Relaxed structures: Y3Te2Se

Films of Y3Te2Se were cut with (001), (100) or (110) faces. Each has the bulk's composition, and bare surfaces. Indices refer to the conventional cell of the ordered crystal (I4/mmm). The in-plane lattice was held at the bulk's, and all atoms relaxed.

Y3Te2Se (I4/mmm), relaxed in r2SCAN:
{"group": "I4/mmm", "cell": {"a": 4.245, "c": 18.423}, "sites": [["Se", "2b", 0, 0, 0.5], ["Te", "4e", 0, 0, 0.1724], ["Y", "2a", 0, 0, 0], ["Y", "4e", 0, 0, 0.3515]]}

Y3Te2Se (I4/mmm), relaxed in PBEsol:
{"group": "I4/mmm", "cell": {"a": 4.188, "c": 18.16}, "sites": [["Se", "2b", 0, 0, 0.5], ["Te", "4e", 0, 0, 0.1734], ["Y", "2a", 0, 0, 0], ["Y", "4e", 0, 0, 0.3509]]}

The (001) surface of Y3Te2Se (I4/mmm), 9.1 Å film, relaxed in r2SCAN:
6
Lattice="4.2448 0 0 0 4.2448 0 0 0 19.2949" pbc="T T F"
Te 2.122 2.122 6.346
Y 0 0 6.975
Se 0 0 9.647
Y 2.122 2.122 9.647
Y 0 0 12.319
Te 2.122 2.122 12.949

The (001) surface of Y3Te2Se (I4/mmm), 9.1 Å film, relaxed in PBEsol:
6
Lattice="4.1876 0 0 0 4.1876 0 0 0 19.2949" pbc="T T F"
Te 2.094 2.094 6.38
Y 0 0 7.002
Se 0 0 9.647
Y 2.094 2.094 9.647
Y 0 0 12.293
Te 2.094 2.094 12.915

The (100) surface of Y3Te2Se (I4/mmm), 8.4 Å film, relaxed in r2SCAN:
24
Lattice="18.4268 0 0 0 4.2448 0 0 0 19.284" pbc="T T F"
Te 6.137 2.122 6.17
Te 12.29 2.122 6.17
Se 0 2.122 6.596
Y 2.889 2.122 6.644
Y 15.538 2.122 6.644
Y 9.213 2.122 6.844
Y 6.354 0 8.397
Y 12.073 0 8.397
Se 9.213 0 8.636
Y 0 0 8.669
Te 3.137 0 8.69
Te 15.29 0 8.69
Se 0 2.122 10.648
Te 6.076 2.122 10.594
Y 9.213 2.122 10.615
Te 12.351 2.122 10.594
Y 2.86 2.122 10.887
Y 15.567 2.122 10.887
Y 0 0 12.44
Y 6.324 0 12.64
Y 12.103 0 12.64
Se 9.213 0 12.688
Te 3.076 0 13.114
Te 15.35 0 13.114

The (100) surface of Y3Te2Se (I4/mmm), 8.4 Å film, relaxed in PBEsol:
24
Lattice="18.1602 0 0 0 4.1876 0 0 0 19.284" pbc="T T F"
Te 6.019 2.094 6.165
Te 12.142 2.094 6.165
Se 0 2.094 6.621
Y 2.856 2.094 6.754
Y 15.304 2.094 6.754
Y 9.08 2.094 6.852
Y 6.257 0 8.369
Y 11.903 0 8.369
Se 9.08 0 8.633
Y 0 0 8.677
Te 3.1 0 8.759
Te 15.06 0 8.759
Te 5.98 2.094 10.525
Te 12.18 2.094 10.525
Y 9.08 2.094 10.607
Se 0 2.094 10.651
Y 2.823 2.094 10.915
Y 15.337 2.094 10.915
Y 0 0 12.432
Y 6.224 0 12.53
Y 11.937 0 12.53
Se 9.08 0 12.663
Te 3.061 0 13.119
Te 15.099 0 13.119

The (110) surface of Y3Te2Se (I4/mmm), 8.9 Å film, relaxed in r2SCAN:
18
Lattice="6.003 0 0 -3.0015 9.2134 0 0 0 18.9246" pbc="T T F"
Te 3.001 3.094 6.173
Te 0 6.119 6.173
Se 0 0 6.399
Y 0 2.805 6.622
Y 3.002 6.409 6.622
Y 3.001 0 6.763
Y 0 0 9.462
Se 3.001 0 9.462
Y 3.001 2.795 9.462
Te 0 3.199 9.462
Te 3.002 6.015 9.462
Y 0 6.418 9.462
Y 3.001 0 12.161
Y 0 2.805 12.303
Y 3.002 6.409 12.303
Se 0 0 12.526
Te 3.001 3.094 12.752
Te 0 6.119 12.752

The (110) surface of Y3Te2Se (I4/mmm), 8.9 Å film, relaxed in PBEsol:
18
Lattice="5.9221 0 0 -2.9611 9.0801 0 0 0 18.9246" pbc="T T F"
Te 2.961 3.06 6.225
Te 0 6.021 6.225
Se 0 0 6.445
Y 0 2.79 6.648
Y 2.961 6.29 6.648
Y 2.961 0 6.784
Y 0 0 9.462
Se 2.961 0 9.462
Y 2.961 2.792 9.462
Te 0 3.141 9.462
Te 2.961 5.939 9.462
Y 0 6.288 9.462
Y 2.961 0 12.141
Y 0 2.79 12.277
Y 2.961 6.29 12.277
Se 0 0 12.479
Te 2.961 3.06 12.699
Te 0 6.021 12.699
